C3H5AuClN (P21/m)

The starting structure is Crystallography Open Database 4115564.

Method
Structure relaxed by r2SCAN+D3(BJ) in our DFT code. Also run on that structure: G0W0@HSE06 (VASP). Relaxed separately: rVV10 (our DFT code).

Computing times, on virtual CPUs of a shared AMD EPYC server
Method | k-points | One run
r2SCAN+D3(BJ) (our DFT code) | 5×4×2 | 34 s on 1 CPU
r2SCAN+D3(BJ) (VASP) | 5×4×2 | not given
rVV10 (our DFT code) | 5×4×2 | 30 s on 1 CPU
r2SCAN+rVV10 (VASP) | 5×4×2 | not given
HLE17 (VASP) | 5×4×2 | not given
r2SCANh (VASP) | 3×2×1 | not given
HSE06+D3(BJ) (our DFT code) | 4×3×2 | 77 s on 1 CPU
G0W0@HSE06 (VASP) | 2×2×1 | not given
evGW0@r2SCAN (VASP) | 2×2×1 | not given
G0W0+BSE (VASP) | 6×4×3 | not given
One run is the wall time to compute the 22-atom cell from scratch, at fixed geometry with those k-points, plus any analysis of its bands, orbitals and charges, which differs between methods. Semilocal runs correct the energies, forces and stresses of HSE06+D3(BJ) (our DFT code) for a coarse k-mesh, and a single run's time leaves them out. The time of a method with +BSE in its name includes its semilocal bands and screening, but not the run whose gap it borrows.

The G0W0@HSE06 gap is rough, as its basis and k-mesh aren't fully converged. The formation energy's elemental references include diamond-cubic C.

Properties
Property | r2SCAN+D3(BJ) | G0W0@HSE06 | rVV10
Band gap (eV) | 3.75 | 6.00 | 3.33
Formation energy (eV/atom) | −0.141 | n/a | −0.159
Volume per atom (Å³) | 12.03 | n/a | 12.13
Bulk modulus (GPa) | n/a | n/a | 13

In r2SCAN+D3(BJ) the gap is indirect; the valence edge is mainly Au d and Au s. The self-consistent evGW0@r2SCAN in the program VASP gives a band gap of 6.08 eV. The machine-learned potential MACE-MPA-0+D3(BJ) disagrees on the volume per atom, giving 13.12 Å³. Excitons were added by the Bethe-Salpeter equation (G0W0+BSE, in VASP), on PBEsol bands moved rigidly to the gap of G0W0@HSE06. In tests, such excitons' binding energies lay up to 35% above those of published calculations. The ions are held still. In a polar crystal their screening weakens the real binding, at times severalfold if it is well under 1 eV. The equation's k-mesh and limited bands can put its refractive index 5% off, or 10% near the absorption edge. Too narrow a borrowed gap puts the excitons too low by as much, and an index too high. In G0W0+BSE, the lowest direct exciton's binding energy is 1.42 eV, the lowest bright exciton's energy is 4.76 eV and the mean refractive index at 589 nm is 1.82. The binding energy counts from the smallest direct gap, and that exciton is bright.

Stability
At 0 K, r2SCAN+D3(BJ) finds no imaginary vibration at the zone centre.

Structure
data_C3H5AuClN
_symmetry_space_group_name_H-M 'P21/m'
_symmetry_Int_Tables_number 11
_cell_length_a 4.328
_cell_length_b 6.184
_cell_length_c 9.935
_cell_angle_alpha 90
_cell_angle_beta 95.73
_cell_angle_gamma 90
loop_
_atom_site_label
_atom_site_fract_x
_atom_site_fract_y
_atom_site_fract_z
H1 0.2423 0.1065 0.3133
H2 0.5046 0.25 0.5313
H3 0.7725 0.1066 0.442
C1 0.6645 0.25 0.0981
C2 0.3905 0.25 0.3165
C3 0.6263 0.25 0.4405
N1 0.5384 0.25 0.1953
Cl1 0.1139 0.25 0.7434
Au1 0.1261 0.75 0.0623